Relaxed structures: HfO2

Films of HfO2 with (100) faces were cut to different thicknesses. Each has the bulk's composition, and bare surfaces. The in-plane lattice was held at the bulk's, and all atoms relaxed.

The (100) surface of HfO2 (P42/nmc), 3.6 Å film, relaxed in r2SCAN (VASP):
6
Lattice="3.561 0 0 0 5.1737 0 0 0 14.7761" pbc="T T F"
O 0 1.385 6.453
O 0 3.789 6.453
Hf 1.781 2.587 6.912
Hf 0 0 7.864
O 1.781 1.202 8.323
O 1.781 3.972 8.323

The (100) surface of HfO2 (P42/nmc), 5.3 Å film, relaxed in r2SCAN (VASP) (doubtful):
9
Lattice="3.561 0 0 0 5.1737 0 0 0 16.5522" pbc="T T F"
O 0 3.64 6.404
O 0 1.193 6.552
Hf 1.781 2.583 6.664
Hf 0 0.071 8.276
O 1.781 1.359 8.276
O 1.781 3.938 8.276
Hf 1.781 2.583 9.888
O 0 1.193 10
O 0 3.64 10.148

The (100) surface of HfO2 (P42/nmc), 5.3 Å film, relaxed in PBE (SIESTA):
9
Lattice="3.6034 0 0 0 5.2472 0 0 0 16.5522" pbc="T T F"
O 0 3.655 6.316
O 0 1.189 6.538
Hf 1.802 2.636 6.636
Hf 0 0.114 8.276
O 1.802 1.404 8.276
O 1.802 4.012 8.276
Hf 1.802 2.636 9.917
O 0 1.189 10.014
O 0 3.655 10.236

The (100) surface of HfO2 (P42/nmc), 7.1 Å film, relaxed in r2SCAN (VASP):
12
Lattice="3.561 0 0 0 5.1737 0 0 0 18.3283" pbc="T T F"
O 0 1.833 6.408
O 0 4.239 6.355
Hf 1.781 3.106 6.763
Hf 0 0.468 7.858
O 1.781 4.546 8.137
O 1.781 1.852 8.324
O 0 0.735 10.004
O 0 3.215 10.191
Hf 1.781 2.119 10.47
Hf 0 4.655 11.565
O 1.781 0.754 11.92
O 1.781 3.522 11.973

The (100) surface of HfO2 (P42/nmc), 7.1 Å film, relaxed in PBE (SIESTA):
12
Lattice="3.6034 0 0 0 5.2472 0 0 0 18.3283" pbc="T T F"
O 0 4.302 6.325
O 0 1.87 6.375
Hf 1.802 3.159 6.752
Hf 0 0.484 7.829
O 1.802 4.624 8.125
O 1.802 1.881 8.318
O 0 0.742 10.01
O 0 3.247 10.204
Hf 1.802 2.14 10.5
Hf 0 4.712 11.577
O 1.802 0.754 11.953
O 1.802 3.569 12.004

The (100) surface of HfO2 (P42/nmc), 8.9 Å film, relaxed in r2SCAN (VASP) (doubtful):
15
Lattice="3.561 0 0 0 5.1737 0 0 0 20.1044" pbc="T T F"
O 0 3.805 6.423
O 0 1.359 6.479
Hf 1.781 2.677 6.715
Hf 0 0.042 8.052
O 1.781 4.037 8.24
O 1.781 1.413 8.264
O 0 0.741 10.052
Hf 1.781 2.417 10.052
O 0 3.312 10.052
O 1.781 1.413 11.84
O 1.781 4.037 11.865
Hf 0 0.042 12.052
Hf 1.781 2.677 13.389
O 0 1.359 13.626
O 0 3.805 13.682

The (100) surface of HfO2 (P42/nmc), 8.9 Å film, relaxed in PBE (SIESTA):
15
Lattice="3.6034 0 0 0 5.2472 0 0 0 20.1044" pbc="T T F"
O 0 1.388 6.438
O 0 3.863 6.375
Hf 1.802 2.725 6.684
Hf 0 0.05 8.017
O 1.802 1.43 8.241
O 1.802 4.1 8.216
O 0 0.724 10.052
Hf 1.802 2.439 10.052
O 0 3.331 10.052
O 1.802 1.43 11.863
O 1.802 4.1 11.889
Hf 0 0.05 12.088
Hf 1.802 2.725 13.421
O 0 1.388 13.666
O 0 3.863 13.729
